Orthorhombic SrInCuS2Se from first principles

This crystal was built from SrYCuS2Se (Cmcm) by replacing Y by In.

Method
r2SCAN: meta-GGA DFT (VASP), gave the structure
HSE06: hybrid DFT (VASP), at the r2SCAN geometry
PBEsol: plane-wave DFT (GPAW), relaxed for itself
PET-OMat-S: machine-learned potential, relaxed for itself

Computing times, on virtual CPUs of a shared Intel Xeon server
Method | k-points | One run
r2SCAN (VASP) | 7×7×3 | not given
r2SCAN (GPAW) | 7×7×3 | 6.7 min on 8 CPUs
PBEsol (GPAW) | 7×7×3 | 3.5 min on 6 CPUs
SCAN0 (VASP) | 4×4×1 | not given
HSE06 (VASP) | 4×4×1 | not given
PET-OMat-S | n/a | under 1 s on 1 CPU
One run is the wall time to compute the 12-atom cell from scratch, at fixed geometry with those k-points, plus any analysis of its bands, orbitals and charges, which differs between methods.

A machine-learned potential finds that this structure, once disturbed, distorts and gains at least 5 meV per atom. The formation energy's elemental references include the S8 molecule.

Structure
Orthorhombic, Cmcm (No. 63), with a = 3.940 Å, b = 13.002 Å, c = 10.364 Å
S 8f (0, 0.3693, 0.0599)
Cu 4c (0, 0.4610, 1/4)
Se 4c (0, 0.0787, 1/4)
Sr 4c (0, 0.2400, 3/4)
In 4a (0, 0, 0)

Stability
At 0 K, PET-OMat-S finds it unstable against strain.

Properties
Band gap (eV): r2SCAN gives 0.58, HSE06 gives 1.25, PBEsol gives 0.31
Formation energy (eV/atom): r2SCAN gives −1.117, PBEsol gives −0.952, PET-OMat-S gives −0.911
Volume per atom (Å³): r2SCAN gives 22.12, PBEsol gives 21.40, PET-OMat-S gives 22.55
Harmonic-mean electron mass (m_e): r2SCAN gives 0.220, PBEsol gives 0.152
Harmonic-mean hole mass (m_e): PBEsol gives 1.02

In r2SCAN the gap is nearly direct; the valence edge is mainly Cu d and Se p. AK13 in the program VASP disagrees on the harmonic-mean electron mass, giving 0.463 m_e. SCAN0 typically makes a semiconductor's gap 0.7 eV too wide. The hybrid SCAN0 in the program VASP disagrees on the band gap, giving 2.09 eV.